Relaxed structures: K5H3F2

In K5H3F2, every K atom was replaced by Na, Ag or Cs. Each began in the structure of K5H3F2, and the atoms and the lattice relaxed within its symmetry.

K5H3F2 (C2/m), relaxed in PBEsol (our DFT code):
{"group": "C2/m", "cell": {"a": 12.794, "b": 3.861, "c": 9.472, "beta": 119.5}, "sites": [["F", "4i", 0.0996, 0.5, 0.9024], ["H", "2c", 0, 0, 0.5], ["H", "4i", 0.2009, 0, 0.2956], ["K", "2a", 0, 0, 0], ["K", "4i", 0.097, 0.5, 0.3935], ["K", "4i", 0.1985, 0, 0.8101]]}

K5H3F2 (C2/m), relaxed in rev-vdW-DF2 (CP2K):
{"group": "C2/m", "cell": {"a": 12.762, "b": 3.85, "c": 9.446, "beta": 119.59}, "sites": [["F", "4i", 0.1001, 0.5, 0.9034], ["H", "2c", 0, 0, 0.5], ["H", "4i", 0.2013, 0, 0.2967], ["K", "2a", 0, 0, 0], ["K", "4i", 0.0981, 0.5, 0.3944], ["K", "4i", 0.1972, 0, 0.8081]]}

Na5H3F2 (C2/m), relaxed in PBEsol (our DFT code):
{"group": "C2/m", "cell": {"a": 11.06, "b": 3.338, "c": 8.171, "beta": 119.53}, "sites": [["F", "4i", 0.1005, 0.5, 0.9016], ["H", "2c", 0, 0, 0.5], ["H", "4i", 0.1998, 0, 0.2978], ["Na", "2a", 0, 0, 0], ["Na", "4i", 0.0984, 0.5, 0.3966], ["Na", "4i", 0.1991, 0, 0.8054]]}

Na5H3F2 (C2/m), relaxed in rev-vdW-DF2 (CP2K):
{"group": "C2/m", "cell": {"a": 11.064, "b": 3.345, "c": 8.143, "beta": 119.97}, "sites": [["F", "4i", 0.0998, 0.5, 0.9024], ["H", "2c", 0, 0, 0.5], ["H", "4i", 0.1997, 0, 0.2958], ["Na", "2a", 0, 0, 0], ["Na", "4i", 0.1004, 0.5, 0.3949], ["Na", "4i", 0.1955, 0, 0.8056]]}

Ag5H3F2 (C2/m), unstable to distortion according to a learned potential, relaxed in PBEsol (our DFT code):
{"group": "C2/m", "cell": {"a": 11.555, "b": 2.904, "c": 7.673, "beta": 115.95}, "sites": [["Ag", "2a", 0, 0, 0], ["Ag", "4i", 0.0826, 0.5, 0.4114], ["Ag", "4i", 0.2417, 0.5, 0.2296], ["F", "4i", 0.1339, 0.5, 0.8668], ["H", "2c", 0, 0, 0.5], ["H", "4i", 0.1415, 0, 0.2649]]}

Ag5H3F2 (C2/m), unstable to distortion according to a learned potential, relaxed in rev-vdW-DF2 (CP2K):
{"group": "C2/m", "cell": {"a": 11.565, "b": 2.98, "c": 7.859, "beta": 115.35}, "sites": [["Ag", "2a", 0, 0, 0], ["Ag", "4i", 0.0857, 0.5, 0.4142], ["Ag", "4i", 0.2463, 0.5, 0.2284], ["F", "4i", 0.128, 0.5, 0.8679], ["H", "2c", 0, 0, 0.5], ["H", "4i", 0.1451, 0, 0.2596]]}

Cs5H3F2 (C2/m), relaxed in PBEsol (our DFT code):
{"group": "C2/m", "cell": {"a": 14.318, "b": 4.318, "c": 10.614, "beta": 119.57}, "sites": [["Cs", "2a", 0, 0, 0], ["Cs", "4i", 0.0967, 0.5, 0.3923], ["Cs", "4i", 0.1979, 0, 0.8103], ["F", "4i", 0.0987, 0.5, 0.9036], ["H", "2c", 0, 0, 0.5], ["H", "4i", 0.2036, 0, 0.2975]]}

Cs5H3F2 (C2/m), relaxed in rev-vdW-DF2 (CP2K):
{"group": "C2/m", "cell": {"a": 14.53, "b": 4.387, "c": 10.84, "beta": 119.69}, "sites": [["Cs", "2a", 0, 0, 0], ["Cs", "4i", 0.0964, 0.5, 0.3888], ["Cs", "4i", 0.1957, 0, 0.8149], ["F", "4i", 0.0982, 0.5, 0.9042], ["H", "2c", 0, 0, 0.5], ["H", "4i", 0.2062, 0, 0.2982]]}
